Relaxed structures: V2Al3

A uniaxial stress strained V2Al3 along [001]. Positive strain is tensile. Indices refer to the conventional cell of the ordered crystal (C2/m). On the tetragonal axes of the simpler crystal in which Al and V aren't told apart, [001] is of the type <210>. The atoms and the rest of the lattice relaxed, so that the only stress is the imposed one.

V2Al3 (C2/m), -2% uniaxial strain along [001], relaxed in r2SCAN:
{"group": "P-1", "cell": {"a": 3.426, "b": 4.843, "c": 4.895, "alpha": 85.2, "beta": 69.52, "gamma": 69.29}, "sites": [["Al", "1a", 0, 0, 0], ["Al", "2i", 0.4053, 0.408, 0.7815], ["V", "2i", 0.2225, 0.1688, 0.3864]]}

V2Al3 (C2/m), -2% uniaxial strain along [001], relaxed in PBEsol:
{"group": "P-1", "cell": {"a": 3.393, "b": 4.837, "c": 4.899, "alpha": 85.38, "beta": 69.74, "gamma": 69.47}, "sites": [["Al", "1a", 0, 0, 0], ["Al", "2i", 0.4059, 0.4089, 0.7794], ["V", "2i", 0.2224, 0.1675, 0.3878]]}

V2Al3 (C2/m), -2% uniaxial strain along [001], relaxed in HSE06:
{"group": "P-1", "cell": {"a": 3.402, "b": 4.833, "c": 4.891, "alpha": 85.38, "beta": 69.66, "gamma": 69.4}, "sites": [["Al", "1a", 0, 0, 0], ["Al", "2i", 0.4065, 0.4085, 0.7787], ["V", "2i", 0.2254, 0.1638, 0.3857]]}

V2Al3 (C2/m), -1% uniaxial strain along [001], relaxed in r2SCAN:
{"group": "P-1", "cell": {"a": 3.402, "b": 4.858, "c": 4.917, "alpha": 84.89, "beta": 69.77, "gamma": 69.51}, "sites": [["Al", "1a", 0, 0, 0], ["Al", "2i", 0.4055, 0.4084, 0.7808], ["V", "2i", 0.2226, 0.1676, 0.3874]]}

V2Al3 (C2/m), -1% uniaxial strain along [001], relaxed in PBEsol:
{"group": "C2/m", "cell": {"a": 9.1, "b": 3.37, "c": 6.366, "beta": 133.45}, "sites": [["Al", "2a", 0, 0, 0], ["Al", "4i", 0.1847, 0, 0.7787], ["V", "4i", 0.1112, 0.5, 0.3889]]}

V2Al3 (C2/m), -1% uniaxial strain along [001], relaxed in HSE06:
{"group": "P-1", "cell": {"a": 3.38, "b": 4.85, "c": 4.914, "alpha": 85.1, "beta": 69.9, "gamma": 69.62}, "sites": [["Al", "1a", 0, 0, 0], ["Al", "2i", 0.4067, 0.4089, 0.7778], ["V", "2i", 0.2256, 0.1628, 0.3864]]}

V2Al3 (C2/m), +1% uniaxial strain along [001], relaxed in r2SCAN:
{"group": "C2/m", "cell": {"a": 9.19, "b": 3.357, "c": 6.49, "beta": 134.02}, "sites": [["Al", "2a", 0, 0, 0], ["Al", "4i", 0.1852, 0, 0.7794], ["V", "4i", 0.1117, 0.5, 0.3894]]}

V2Al3 (C2/m), +1% uniaxial strain along [001], relaxed in PBEsol:
{"group": "C2/m", "cell": {"a": 9.188, "b": 3.325, "c": 6.495, "beta": 133.91}, "sites": [["Al", "2a", 0, 0, 0], ["Al", "4i", 0.1837, 0, 0.7772], ["V", "4i", 0.1129, 0.5, 0.3911]]}

V2Al3 (C2/m), +1% uniaxial strain along [001], relaxed in HSE06:
{"group": "P-1", "cell": {"a": 3.34, "b": 4.885, "c": 4.959, "alpha": 84.48, "beta": 70.33, "gamma": 70.02}, "sites": [["Al", "1a", 0, 0, 0], ["Al", "2i", 0.4072, 0.4097, 0.7761], ["V", "2i", 0.2254, 0.1613, 0.3879]]}

V2Al3 (C2/m), +2% uniaxial strain along [001], relaxed in r2SCAN:
{"group": "C2/m", "cell": {"a": 9.237, "b": 3.336, "c": 6.554, "beta": 134.26}, "sites": [["Al", "2a", 0, 0, 0], ["Al", "4i", 0.1847, 0, 0.7787], ["V", "4i", 0.1125, 0.5, 0.3903]]}

V2Al3 (C2/m), +2% uniaxial strain along [001], relaxed in PBEsol:
{"group": "P-1", "cell": {"a": 3.305, "b": 4.905, "c": 4.988, "alpha": 84.13, "beta": 70.65, "gamma": 70.31}, "sites": [["Al", "1a", 0, 0, 0], ["Al", "2i", 0.4067, 0.4101, 0.7765], ["V", "2i", 0.2215, 0.1648, 0.392]]}

V2Al3 (C2/m), +2% uniaxial strain along [001], relaxed in HSE06:
{"group": "P-1", "cell": {"a": 3.322, "b": 4.905, "c": 4.981, "alpha": 84.15, "beta": 70.52, "gamma": 70.21}, "sites": [["Al", "1a", 0, 0, 0], ["Al", "2i", 0.4074, 0.4099, 0.7754], ["V", "2i", 0.2253, 0.1608, 0.3887]]}

V2Al3 (C2/m), +2% uniaxial strain along [001], other dimensions held, relaxed in r2SCAN:
{"group": "C2/m", "cell": {"a": 9.233, "b": 3.379, "c": 6.554, "beta": 134.35}, "sites": [["Al", "2a", 0, 0, 0], ["Al", "4i", 0.1852, 0, 0.7792], ["V", "4i", 0.1122, 0.5, 0.3897]]}

V2Al3 (C2/m), +2% uniaxial strain along [001], other dimensions held, relaxed in PBEsol:
{"group": "C2/m", "cell": {"a": 9.232, "b": 3.348, "c": 6.559, "beta": 134.25}, "sites": [["Al", "2a", 0, 0, 0], ["Al", "4i", 0.1837, 0, 0.777], ["V", "4i", 0.1133, 0.5, 0.3914]]}

V2Al3 (C2/m), +2% uniaxial strain along [001], other dimensions held, relaxed in HSE06:
{"group": "C2/m", "cell": {"a": 9.224, "b": 3.36, "c": 6.543, "beta": 134.23}, "sites": [["Al", "2a", 0, 0, 0], ["Al", "4i", 0.1833, 0, 0.776], ["V", "4i", 0.1137, 0.5, 0.3882]]}
